Relaxed structures: BaYIn2

One point defect at a time was put into BaYIn2: In vacancy; Y-on-In antisite; Ba vacancy. The perfect cell has 32 atoms. Its lattice was held, and the atoms relaxed.

A neutral In vacancy in BaYIn2 (P4/mmm), 32-atom cell, relaxed in r2SCAN:
{"group": "I4mm", "cell": {"a": 11.263, "c": 16.142}, "sites": [["Ba", "8d", 0, 0.2521, 0.5005], ["Ba", "8d", 0, 0.2532, 0.9988], ["In", "2a", 0, 0, 0.3534], ["In", "2a", 0, 0, 0.6484], ["In", "2a", 0, 0, 0.8557], ["In", "4b", 0, 0.5, 0.1529], ["In", "4b", 0, 0.5, 0.35], ["In", "8c", 0.2474, 0.2474, 0.1496], ["In", "8c", 0.2476, 0.2476, 0.3505], ["Y", "8d", 0, 0.2423, 0.2469], ["Y", "8d", 0, 0.2485, 0.7511]]}

A neutral In vacancy in BaYIn2 (P4/mmm), 32-atom cell, relaxed in PBEsol:
{"group": "I4mm", "cell": {"a": 11.045, "c": 15.967}, "sites": [["Ba", "8d", 0, 0.2522, 0.9999], ["Ba", "8d", 0, 0.2536, 0.5], ["In", "2a", 0, 0, 0.3551], ["In", "2a", 0, 0, 0.6451], ["In", "2a", 0, 0, 0.8573], ["In", "4b", 0, 0.5, 0.1518], ["In", "4b", 0, 0.5, 0.3507], ["In", "8c", 0.2472, 0.2472, 0.352], ["In", "8c", 0.2499, 0.2499, 0.1479], ["Y", "8d", 0, 0.2412, 0.2458], ["Y", "8d", 0, 0.248, 0.7519]]}

A neutral Y-on-In antisite in BaYIn2 (P4/mmm), 32-atom cell, relaxed in r2SCAN:
{"group": "I4mm", "cell": {"a": 11.263, "c": 16.142}, "sites": [["Ba", "8d", 0, 0.2474, 0.5029], ["Ba", "8d", 0, 0.2644, 0.9936], ["In", "2a", 0, 0, 0.3445], ["In", "2a", 0, 0, 0.6461], ["In", "2a", 0, 0, 0.8632], ["In", "4b", 0, 0.5, 0.1515], ["In", "4b", 0, 0.5, 0.351], ["In", "8c", 0.2328, 0.2328, 0.1486], ["In", "8c", 0.2446, 0.2446, 0.8507], ["Y", "2a", 0, 0, 0.1432], ["Y", "8d", 0, 0.2446, 0.744], ["Y", "8d", 0, 0.2554, 0.2598]]}

A neutral Y-on-In antisite in BaYIn2 (P4/mmm), 32-atom cell, relaxed in PBEsol:
{"group": "I4mm", "cell": {"a": 11.045, "c": 15.967}, "sites": [["Ba", "8d", 0, 0.2491, 0.5018], ["Ba", "8d", 0, 0.2648, 0.995], ["In", "2a", 0, 0, 0.3457], ["In", "2a", 0, 0, 0.6429], ["In", "2a", 0, 0, 0.8663], ["In", "4b", 0, 0.5, 0.1513], ["In", "4b", 0, 0.5, 0.3519], ["In", "8c", 0.2362, 0.2362, 0.1474], ["In", "8c", 0.2453, 0.2453, 0.8526], ["Y", "2a", 0, 0, 0.1392], ["Y", "8d", 0, 0.2436, 0.7454], ["Y", "8d", 0, 0.2543, 0.2577]]}

A neutral Ba vacancy in BaYIn2 (P4/mmm), 32-atom cell, relaxed in r2SCAN:
{"group": "I4/mmm", "cell": {"a": 11.263, "c": 16.142}, "sites": [["Ba", "2b", 0, 0, 0.5], ["Ba", "4c", 0, 0.5, 0], ["Ba", "8h", 0.2333, 0.2333, 0], ["In", "16n", 0, 0.2481, 0.3527], ["In", "16n", 0, 0.2496, 0.1517], ["Y", "4d", 0, 0.5, 0.25], ["Y", "4e", 0, 0, 0.2436], ["Y", "8f", 0.25, 0.25, 0.25]]}

A neutral Ba vacancy in BaYIn2 (P4/mmm), 32-atom cell, relaxed in PBEsol:
{"group": "I4/mmm", "cell": {"a": 11.045, "c": 15.967}, "sites": [["Ba", "2b", 0, 0, 0.5], ["Ba", "4c", 0, 0.5, 0], ["Ba", "8h", 0.2355, 0.2355, 0], ["In", "16n", 0, 0.2478, 0.1496], ["In", "16n", 0, 0.2488, 0.3544], ["Y", "4d", 0, 0.5, 0.25], ["Y", "4e", 0, 0, 0.2461], ["Y", "8f", 0.25, 0.25, 0.25]]}
